Relaxed structures from a DFT study of Cr on W's site in WS2 (P63/mmc)

They can include metastable forms and reference structures, such as a clean host or a free molecule. Learned potentials proposed many of the starting structures, and made any amorphous part.

A periodic cell (CrS36W17), relaxed in DD-RSH-CAM:
54
Lattice="9.5115 0 0 4.7557 8.2372 0 0 0 12.4942" pbc="T T T"
S 1.527 0.928 1.625
S 4.754 0.903 1.58
S 7.984 0.934 1.625
S 3.164 3.645 1.573
S 6.347 3.645 1.574
S 9.506 3.587 1.625
S 4.755 6.4 1.574
S 7.928 6.395 1.57
S 11.095 6.393 1.578
W 3.152 1.811 3.124
W 6.345 1.811 3.124
Cr 9.506 1.812 3.124
W 11.084 4.55 3.124
W 4.751 4.558 3.124
W 7.927 4.559 3.124
W 6.339 7.308 3.124
W 9.506 7.304 3.124
W 12.678 7.311 3.123
S 1.528 0.927 4.622
S 7.984 0.933 4.623
S 9.507 3.586 4.622
S 4.754 0.902 4.667
S 3.164 3.644 4.674
S 6.347 3.644 4.673
S 4.756 6.399 4.673
S 7.929 6.394 4.677
S 11.096 6.392 4.67
S 3.168 1.815 7.82
S 6.34 1.815 7.82
S 9.51 1.816 7.821
S 4.754 4.561 7.821
S 7.925 4.561 7.82
S 11.094 4.561 7.82
S 6.339 7.308 7.82
S 9.51 7.307 7.82
S 12.68 7.308 7.82
W 1.588 0.905 9.371
W 4.759 0.905 9.371
W 7.93 0.905 9.371
W 3.173 3.65 9.371
W 6.345 3.65 9.371
W 9.515 3.65 9.37
W 4.759 6.397 9.371
W 7.929 6.396 9.371
W 11.1 6.396 9.371
S 3.168 1.815 10.922
S 6.34 1.815 10.921
S 9.51 1.815 10.921
S 4.754 4.561 10.92
S 7.925 4.561 10.921
S 11.095 4.561 10.921
S 6.339 7.307 10.921
S 9.51 7.307 10.921
S 12.68 7.307 10.922

A periodic cell (CrS36W17, charge -1, net moment 1 μB), relaxed in DD-RSH-CAM:
54
Lattice="9.5115 0 0 4.7557 8.2372 0 0 0 12.4942" pbc="T T T"
S 1.623 0.892 1.586
S 4.776 0.906 1.558
S 7.974 0.96 1.63
S 9.494 3.616 1.617
S 3.144 3.655 1.586
S 6.31 3.679 1.569
S 4.751 6.428 1.587
S 7.943 6.396 1.562
S 11.09 6.411 1.567
W 3.201 1.8 3.124
Cr 9.6 1.788 3.126
W 6.298 1.867 3.125
W 4.733 4.58 3.124
W 7.863 4.583 3.124
W 11.073 4.594 3.124
W 6.382 7.295 3.124
W 9.517 7.314 3.124
W 12.654 7.315 3.124
S 7.975 0.959 4.619
S 9.494 3.614 4.631
S 1.622 0.892 4.662
S 4.775 0.904 4.691
S 3.144 3.655 4.663
S 6.31 3.68 4.681
S 4.751 6.428 4.661
S 7.943 6.396 4.686
S 11.09 6.41 4.682
S 3.167 1.817 7.821
S 6.339 1.817 7.821
S 9.509 1.817 7.82
S 4.751 4.563 7.821
S 7.923 4.561 7.821
S 11.092 4.562 7.82
S 6.338 7.308 7.821
S 9.509 7.309 7.822
S 12.678 7.31 7.82
W 1.587 0.906 9.371
W 4.758 0.907 9.372
W 7.929 0.907 9.371
W 3.171 3.651 9.371
W 6.342 3.652 9.371
W 9.513 3.65 9.371
W 4.756 6.398 9.371
W 7.928 6.396 9.371
W 11.099 6.397 9.371
S 3.167 1.816 10.922
S 6.339 1.817 10.922
S 9.509 1.816 10.922
S 4.751 4.563 10.921
S 7.924 4.561 10.921
S 11.093 4.561 10.922
S 6.338 7.308 10.921
S 9.509 7.307 10.921
S 12.679 7.309 10.922

A periodic cell (CrS36W17, charge -2, net moment 2 μB), relaxed in DD-RSH-CAM:
54
Lattice="9.5115 0 0 4.7557 8.2372 0 0 0 12.4942" pbc="T T T"
S 4.75 0.901 1.532
S 7.943 0.918 1.607
S 1.523 0.952 1.627
S 6.376 3.648 1.588
S 3.177 3.654 1.581
S 9.521 3.697 1.581
S 4.767 6.375 1.567
S 7.927 6.435 1.564
S 11.099 6.423 1.556
W 3.217 1.815 3.12
W 6.29 1.792 3.121
Cr 9.449 1.904 3.118
W 4.769 4.554 3.12
W 7.944 4.628 3.12
W 11.127 4.614 3.12
W 6.323 7.283 3.121
W 9.508 7.338 3.12
W 12.691 7.258 3.12
S 7.942 0.916 4.634
S 1.524 0.952 4.614
S 4.749 0.901 4.709
S 6.376 3.648 4.652
S 3.176 3.654 4.66
S 9.521 3.696 4.659
S 4.766 6.375 4.674
S 7.927 6.435 4.677
S 11.101 6.423 4.684
S 3.17 1.828 7.814
S 6.343 1.829 7.814
S 9.511 1.83 7.814
S 4.756 4.574 7.815
S 7.927 4.575 7.816
S 11.097 4.575 7.815
S 6.341 7.322 7.814
S 9.512 7.321 7.816
S 12.684 7.322 7.814
W 1.589 0.919 9.367
W 4.761 0.919 9.367
W 7.933 0.919 9.367
W 3.176 3.663 9.367
W 6.346 3.663 9.367
W 9.517 3.664 9.368
W 4.761 6.409 9.367
W 7.931 6.41 9.367
W 11.103 6.409 9.366
S 3.17 1.828 10.92
S 6.343 1.828 10.92
S 9.512 1.829 10.921
S 4.757 4.573 10.919
S 7.927 4.574 10.919
S 11.098 4.575 10.919
S 6.341 7.321 10.919
S 9.514 7.32 10.918
S 12.684 7.32 10.919

A periodic cell (CrS36W17, charge -1, atomic moments summing to 1 μB), relaxed in r2SCAN+rVV10:
54
Lattice="9.5115 0 0 4.7557 8.2372 0 0 0 12.4942" pbc="T T T"
S 11.094 6.424 1.549
S 1.508 0.937 1.628
S 4.757 0.921 1.564
S 8.006 0.939 1.627
S 3.16 3.649 1.569
S 6.361 3.653 1.573
S 9.517 3.67 1.586
S 4.757 6.375 1.558
S 7.93 6.424 1.558
W 3.157 1.818 3.125
W 6.341 1.82 3.124
Cr 9.512 1.941 3.124
W 4.751 4.553 3.125
W 7.937 4.601 3.124
W 11.091 4.601 3.124
W 6.317 7.266 3.125
W 9.508 7.329 3.125
W 12.691 7.265 3.124
S 1.508 0.937 4.623
S 8.009 0.94 4.619
S 4.758 0.921 4.686
S 3.16 3.649 4.68
S 6.361 3.652 4.676
S 9.517 3.67 4.662
S 4.756 6.375 4.691
S 7.931 6.423 4.692
S 11.096 6.425 4.699
S 3.179 1.833 7.809
S 6.352 1.833 7.81
S 9.521 1.834 7.81
S 4.765 4.578 7.811
S 7.936 4.579 7.811
S 11.105 4.579 7.81
S 6.35 7.326 7.811
S 9.521 7.326 7.812
S 12.692 7.326 7.81
W 1.601 0.924 9.371
W 4.772 0.924 9.37
W 7.944 0.923 9.371
W 3.186 3.668 9.371
W 6.358 3.667 9.372
W 9.528 3.668 9.372
W 4.773 6.414 9.371
W 7.943 6.415 9.371
W 11.114 6.415 9.371
S 3.179 1.832 10.933
S 6.352 1.832 10.933
S 9.521 1.833 10.932
S 4.765 4.577 10.932
S 7.936 4.579 10.932
S 11.106 4.579 10.932
S 6.35 7.326 10.932
S 9.522 7.325 10.931
S 12.692 7.325 10.932
